Relaxed structures: LiTi2S4

In LiTi2S4, a fraction x of the Li atoms was replaced by Cu. Every composition used one cell of 14 atoms with 2 of these sites, and the atoms and the lattice relaxed.

LiTi2S4 (Fd-3m), spin-polarized, relaxed in PBE:
{"group": "Fd-3m", "origin": 2, "cell": {"a": 10.162}, "sites": [["Li", "8b", 0.125, 0.125, 0.625], ["S", "32e", 0.0081, 0.0081, 0.2419], ["Ti", "16c", 0, 0, 0]]}
